Relaxed structures: Sn

The crystal structure of Sn was changed from β-tin to I4/mmm, Immm or diamond. The composition was held, and the atoms and the lattice relaxed within each structure's symmetry.

Sn (I4/mmm), started as I4/mmm, relaxed in PBE (VASP):
{"group": "I4/mmm", "cell": {"a": 4.069, "c": 3.369}, "sites": [["Sn", "2a", 0, 0, 0]]}
